Relaxed structures: MoCl3

Hydrostatic pressure was applied to MoCl3. The atoms and the lattice relaxed at each pressure.

MoCl3 (Pm-3m), unstable to distortion according to a learned potential, relaxed in LDA (VASP):
{"group": "Pm-3m", "cell": {"a": 4.683}, "sites": [["Cl", "3d", 0, 0, 0.5], ["Mo", "1a", 0, 0, 0]]}

MoCl3 (Pm-3m), unstable to distortion according to a learned potential, relaxed in MS-PBEl (VASP):
{"group": "Pm-3m", "cell": {"a": 4.8}, "sites": [["Cl", "3d", 0, 0, 0.5], ["Mo", "1a", 0, 0, 0]]}

MoCl3 (Pm-3m), unstable to distortion according to a learned potential, relaxed in SCAN (VASP):
{"group": "Pm-3m", "cell": {"a": 4.759}, "sites": [["Cl", "3d", 0, 0, 0.5], ["Mo", "1a", 0, 0, 0]]}

MoCl3 (Pm-3m), at 0.5 GPa, relaxed in r2SCAN (VASP):
{"group": "Pm-3m", "cell": {"a": 4.762}, "sites": [["Cl", "3d", 0, 0, 0.5], ["Mo", "1a", 0, 0, 0]]}

MoCl3 (Pm-3m), at 0.5 GPa, relaxed in PBEsol (GPAW):
{"group": "Pm-3m", "cell": {"a": 4.709}, "sites": [["Cl", "3d", 0, 0, 0.5], ["Mo", "1a", 0, 0, 0]]}

MoCl3 (Pm-3m), at 0.5 GPa, relaxed in MS-PBEl (VASP):
{"group": "Pm-3m", "cell": {"a": 4.787}, "sites": [["Cl", "3d", 0, 0, 0.5], ["Mo", "1a", 0, 0, 0]]}

MoCl3 (Pm-3m), at 0.5 GPa, relaxed in SCAN (VASP):
{"group": "Pm-3m", "cell": {"a": 4.749}, "sites": [["Cl", "3d", 0, 0, 0.5], ["Mo", "1a", 0, 0, 0]]}

MoCl3 (Pm-3m), at 1 GPa, relaxed in r2SCAN (VASP):
{"group": "Pm-3m", "cell": {"a": 4.751}, "sites": [["Cl", "3d", 0, 0, 0.5], ["Mo", "1a", 0, 0, 0]]}

MoCl3 (Pm-3m), at 1 GPa, relaxed in PBEsol (GPAW):
{"group": "Pm-3m", "cell": {"a": 4.698}, "sites": [["Cl", "3d", 0, 0, 0.5], ["Mo", "1a", 0, 0, 0]]}

MoCl3 (Pm-3m), at 1 GPa, relaxed in MS-PBEl (VASP):
{"group": "Pm-3m", "cell": {"a": 4.774}, "sites": [["Cl", "3d", 0, 0, 0.5], ["Mo", "1a", 0, 0, 0]]}

MoCl3 (Pm-3m), at 1 GPa, relaxed in SCAN (VASP):
{"group": "Pm-3m", "cell": {"a": 4.739}, "sites": [["Cl", "3d", 0, 0, 0.5], ["Mo", "1a", 0, 0, 0]]}

MoCl3 (Pm-3m), at 1.5 GPa, relaxed in r2SCAN (VASP):
{"group": "Pm-3m", "cell": {"a": 4.739}, "sites": [["Cl", "3d", 0, 0, 0.5], ["Mo", "1a", 0, 0, 0]]}

MoCl3 (Pm-3m), at 1.5 GPa, relaxed in PBEsol (GPAW):
{"group": "Pm-3m", "cell": {"a": 4.688}, "sites": [["Cl", "3d", 0, 0, 0.5], ["Mo", "1a", 0, 0, 0]]}

MoCl3 (Pm-3m), at 1.5 GPa, relaxed in LDA (VASP):
{"group": "Pm-3m", "cell": {"a": 4.653}, "sites": [["Cl", "3d", 0, 0, 0.5], ["Mo", "1a", 0, 0, 0]]}

MoCl3 (Pm-3m), at 1.5 GPa, relaxed in MS-PBEl (VASP):
{"group": "Pm-3m", "cell": {"a": 4.762}, "sites": [["Cl", "3d", 0, 0, 0.5], ["Mo", "1a", 0, 0, 0]]}

MoCl3 (Pm-3m), at 1.5 GPa, relaxed in SCAN (VASP):
{"group": "Pm-3m", "cell": {"a": 4.729}, "sites": [["Cl", "3d", 0, 0, 0.5], ["Mo", "1a", 0, 0, 0]]}
